SrCaNBr (R3m)

The starting structure is a calculated one from the Open Quantum Materials Database.

How was it computed?
The geometry is from r2SCAN (VASP, 520 eV cutoff) under symmetry constraints. Single-point runs followed with the hybrid HSE06 (VASP).

Computing times, on virtual CPUs of a shared AMD EPYC server
Method | k-points | One run
r2SCAN (VASP) | 9×9×9 | 3.3 min on 1 CPU
HLE17 (VASP) | 9×9×9 | 12 min on 1 CPU
RS-DDH (VASP) | 5×5×5 | 6.1 min on 6 CPUs
HSE06 (VASP) | 5×5×5 | 7.1 min on 6 CPUs
One run is the wall time to compute the 4-atom cell from scratch, at fixed geometry with those k-points, plus any analysis of its bands, orbitals and charges, which differs between methods. One run of RS-DDH (VASP) leaves out the run for its permittivity.

The formation energy's elemental references include the Br2 molecule. For the thermal conductivity, force constants were fitted to randomly displaced supercells, with k-meshes of their own, for the phonons' Boltzmann equation with three-phonon, four-phonon and isotope scattering. The crystal is perfect, ordered and at its 0 K volume, and conduction and scattering by electrons are left out. With r2SCAN or PBEsol, half of about 90 measured crystals came within a fifth and nine in ten within a factor of 2, not counting the softest and most anharmonic, for which no value is given. Heat that tunnels between modes is added, by Wigner's formula. Where no program gave Born charges under r2SCAN, PBEsol's were used, which in eleven tests changed a value by up to 4%. A random alloy can conduct several times less than an ordered one, and tens of times less if its masses differ widely. A learned potential lacks long-range dipole forces, and is typically 10 to 25% from DFT.

Where are the atoms?
The crystal is trigonal (R3m). Its primitive cell in fractional coordinates:
a, b, c = 3.82, 3.82, 7.446 Å; α, β, γ = 104.86°, 90°, 60°
N 0.2697 0.4606 0.1909
Ca 0.5471 0.9059 0.3588
Br 0.778 0.4439 0.6659
Sr 0.0002 0.9996 0.9994

What does the calculation predict?
Method | Band gap (eV) | Formation energy (eV/atom) | Volume per atom (Å³) | Mean lattice thermal conductivity at 300 K (W/(m K))
r2SCAN | 2.50 | −1.629 | 22.47 | 3.95
HSE06 | 3.23 | n/a | n/a | n/a

In r2SCAN the gap is direct; the valence edge is mainly N p; the conduction edge is mainly Sr d and Ca d. Local-orbital BLYP+D3(BJ) in the program SIESTA disagrees on the formation energy, giving −2.102 eV/atom.

What is known of its stability?
At 0 K, r2SCAN finds no imaginary vibration at the zone centre.